Relaxed structures: Zr3SSe5

In Zr3SSe5, every Zr atom was replaced by Ti, Mo or W. Each began in the structure of Zr3SSe5, and the atoms and the lattice relaxed within its symmetry.

Zr3SSe5 (P3m1), relaxed in rVV10:
{"group": "P3m1", "cell": {"a": 3.802, "c": 18.362}, "sites": [["S", "1a", 0, 0, 0.9182], ["Se", "1a", 0, 0, 0.2449], ["Se", "1a", 0, 0, 0.5822], ["Se", "1c", "2/3", "1/3", 0.0825], ["Se", "1c", "2/3", "1/3", 0.4199], ["Se", "1c", "2/3", "1/3", 0.7571], ["Zr", "1b", "1/3", "2/3", 0.3323], ["Zr", "1b", "1/3", "2/3", 0.6697], ["Zr", "1b", "1/3", "2/3", 0.9933]]}

Ti3SSe5 (P3m1), relaxed in rVV10:
{"group": "P3m1", "cell": {"a": 3.554, "c": 18.082}, "sites": [["S", "1a", 0, 0, 0.9185], ["Se", "1a", 0, 0, 0.2464], ["Se", "1a", 0, 0, 0.584], ["Se", "1c", "2/3", "1/3", 0.0809], ["Se", "1c", "2/3", "1/3", 0.419], ["Se", "1c", "2/3", "1/3", 0.7565], ["Ti", "1b", "1/3", "2/3", 0.3326], ["Ti", "1b", "1/3", "2/3", 0.6702], ["Ti", "1b", "1/3", "2/3", 0.9918]]}

Ti3SSe5 (P3m1), relaxed in r2SCAN+rVV10:
{"group": "P3m1", "cell": {"a": 3.517, "c": 18.135}, "sites": [["S", "1a", 0, 0, 0.9197], ["Se", "1a", 0, 0, 0.2482], ["Se", "1a", 0, 0, 0.5857], ["Se", "1c", "2/3", "1/3", 0.0791], ["Se", "1c", "2/3", "1/3", 0.4173], ["Se", "1c", "2/3", "1/3", 0.7548], ["Ti", "1b", "1/3", "2/3", 0.3326], ["Ti", "1b", "1/3", "2/3", 0.6702], ["Ti", "1b", "1/3", "2/3", 0.9924]]}

W3SSe5 (P3m1), held on the lattice of Zr3SSe5, relaxed in rVV10:
{"group": "P3m1", "cell": {"a": 3.805, "c": 18.353}, "sites": [["S", "1a", 0, 0, 0.9234], ["Se", "1a", 0, 0, 0.2513], ["Se", "1a", 0, 0, 0.5891], ["Se", "1c", "2/3", "1/3", 0.0754], ["Se", "1c", "2/3", "1/3", 0.4141], ["Se", "1c", "2/3", "1/3", 0.7519], ["W", "1b", "1/3", "2/3", 0.3326], ["W", "1b", "1/3", "2/3", 0.6706], ["W", "1b", "1/3", "2/3", 0.9916]]}

W3SSe5 (P3m1), held on the lattice of Zr3SSe5, relaxed in r2SCAN+rVV10:
{"group": "P3m1", "cell": {"a": 3.772, "c": 18.39}, "sites": [["S", "1a", 0, 0, 0.9245], ["Se", "1a", 0, 0, 0.254], ["Se", "1a", 0, 0, 0.5916], ["Se", "1c", "2/3", "1/3", 0.0727], ["Se", "1c", "2/3", "1/3", 0.4123], ["Se", "1c", "2/3", "1/3", 0.7498], ["W", "1b", "1/3", "2/3", 0.3331], ["W", "1b", "1/3", "2/3", 0.6707], ["W", "1b", "1/3", "2/3", 0.9913]]}
